Computed properties of NiRh2Te4 (Cm)

This crystal was derived from Rh3Te4 (C2/m) by replacing 33.3% of the Rh by Ni in an ordered pattern.

Structure relaxed by PBEsol in the program VASP. Also run on that structure: LAK (VASP). Relaxed separately: the machine-learned potential MACE-MPA-0.

Computing times, on virtual CPUs of a shared server
Method | k-points | One run
PBEsol (VASP) | 9×9×6 | 3.1 min on 4 CPUs
LAK (VASP) | 9×9×6 | 9.1 min on 8 CPUs
MACE-MPA-0 | n/a | under 1 s on 1 CPU
One run is the wall time to compute the 7-atom cell from scratch, at fixed geometry with those k-points, plus any analysis of its bands, orbitals and charges, which differs between methods.

The density of states is a broadened average over interpolated bands, and can be 20% or more from the value at the Fermi level itself. The properties listed below are for a state with no moment on Ni.

The crystal is monoclinic (Cm). Its primitive cell in extended XYZ format, in Å:
7
Lattice="0 -3.9925 0 -6.2959 1.9962 0.0941 3.302 0 -5.8669" pbc="T T T"
Ni -0.626 -1.996 -4.195
Rh -2.382 0 -1.577
Rh -6.248 -1.996 0.092
Te -3.009 -1.996 -3.108
Te -0.007 0 -2.717
Te 1.522 -1.996 -5.692
Te -4.527 0 -0.028

Property | Method and value
Formation energy (eV/atom) | PBEsol gives −0.349, MACE-MPA-0 gives −0.362
Volume per atom (Å³) | PBEsol gives 20.89, MACE-MPA-0 gives 22.09
Bulk modulus (GPa) | MACE-MPA-0 gives 81
Density of states within 0.4 eV of E_F (states/eV per atom) | PBEsol gives 0.61, LAK gives 0.53

It has no band gap in PBEsol, and the states at the Fermi level are mainly Rh d and Te p. In Quantum ESPRESSO, PBEsol gives a formation energy of −0.293 eV/atom.

At 0 K, MACE-MPA-0 finds no imaginary vibration in a supercell of 56 atoms.